Crystal record: Pd2Au3In2Si3 (P2/m)

Pd2Au3In2Si3 was derived from Pd2Au3In2Sn3 (P2/m; itself made from Au3In2 by substitution) by replacing Sn by Si.

We optimised the atoms and lattice with plane-wave PBEsol in VASP, keeping the symmetry. For comparison we relaxed it with the machine-learned potential PET-OMat-S.

Computing times, on virtual CPUs of a shared server
Method | k-points | One run
PBEsol (VASP) | 6×10×3 | 3 min on 2 CPUs
PET-OMat-S | n/a | under 1 s on 1 CPU
One run is the wall time to compute the 10-atom cell from scratch, at fixed geometry with those k-points, plus any analysis of its bands, orbitals and charges, which differs between methods.

The cell's proportions changed by 25% as it relaxed. A machine-learned potential finds that this structure, once disturbed, distorts and gains at least 28 meV per atom. The density of states is a broadened average over interpolated bands, and can be 20% or more from the value at the Fermi level itself.

The crystal is monoclinic (P2/m). Its primitive cell in extended XYZ format, in Å:
10
Lattice="6.1576 0 1.4368 0 2.8421 0 2.0559 0 10.5023" pbc="T T T"
Pd 1.947 0 3.32
Pd 6.267 0 8.619
In 4.373 1.421 3.402
In 3.84 1.421 8.537
Si 2.007 1.421 1.297
Si 6.206 1.421 10.642
Si 1.028 1.421 5.251
Au 5.42 0 5.626
Au 0 0 0
Au 2.794 0 6.313

Property | PBEsol | PET-OMat-S
Formation energy (eV/atom) | −0.190 | −0.152
Volume per atom (Å³) | 17.54 | 18.41
Density of states at E_F (states/eV per atom) | 0.29 | n/a

It has no band gap in PBEsol.

At 0 K, PET-OMat-S finds it unstable, with imaginary vibration at the zone centre (down to 41i cm⁻¹).